Pt5In2Ga (Pbam)

Pt5In2Ga was derived from Pt5Al3 (Pbam) by replacing Al by Ga, then replacing 66.7% of the Ga by In in an ordered pattern.

Method
Our DFT code relaxed the cell in r2SCAN, with our DFT code's soft PAW datasets, plane waves to 500 eV, Gaussian smearing of 0.1 eV. A copy was also relaxed with the hybrid HSE06 (our DFT code) and PBEsol (our DFT code).

Computing times, on virtual CPUs of a shared AMD EPYC server
Method | k-points | One run
r2SCAN (our DFT code) | 6×3×8 | 95 s on 2 CPUs
PBEsol (our DFT code) | 6×3×8 | 83 s on 1 CPU
r2SCAN+rVV10 (VASP) | 6×3×8 | not given
HSE06 (our DFT code) | 6×3×8 | 87 s on 12 CPUs
One run is the wall time to compute the 16-atom cell from scratch, at fixed geometry with those k-points, plus any analysis of its bands, orbitals and charges, which differs between methods.

HSE06 tends to make a metal's bands too wide and its moments too large, so a GGA is often nearer to measurement. The density of states is a broadened average over interpolated bands, and can be 20% or more from the value at the Fermi level itself.

Structure
The crystal is orthorhombic (Pbam). Its primitive cell in fractional coordinates:
a, b, c = 5.61, 11.152, 4.157 Å; α, β, γ = 90°, 90°, 90°
Ga 0 0.5 0
Ga 0.5 0 0
In 0.1806 0.854 0.5
In 0.8194 0.146 0.5
In 0.6806 0.646 0.5
In 0.3194 0.354 0.5
Pt 0 0 0
Pt 0.5 0.5 0
Pt 0.0399 0.2673 0
Pt 0.9601 0.7327 0
Pt 0.5399 0.2327 0
Pt 0.4601 0.7673 0
Pt 0.1965 0.5971 0.5
Pt 0.8035 0.4029 0.5
Pt 0.6965 0.9029 0.5
Pt 0.3035 0.0971 0.5

Properties
Property | Method and value
Formation energy (eV/atom) | r2SCAN gives −0.538, HSE06 gives −0.661, PBEsol gives −0.477
Volume per atom (Å³) | r2SCAN gives 16.26, HSE06 gives 16.19, PBEsol gives 15.99
Bulk modulus (GPa) | r2SCAN gives 185, PBEsol gives 195
Density of states within 0.4 eV of E_F (states/eV per atom) | r2SCAN gives 0.30, HSE06 gives 0.25, PBEsol gives 0.32
Shear modulus (GPa) | r2SCAN gives 31, PBEsol gives 35
Debye temperature from elasticity (K) | r2SCAN gives 185, PBEsol gives 195

It has no band gap in r2SCAN. It has none in HSE06 either.

Stability
At 0 K, PBEsol finds no imaginary vibration at the zone centre. Its r2SCAN energy of mixing from Pt5Ga3 and Pt5In3 in the Pbam structure is −8 meV/atom.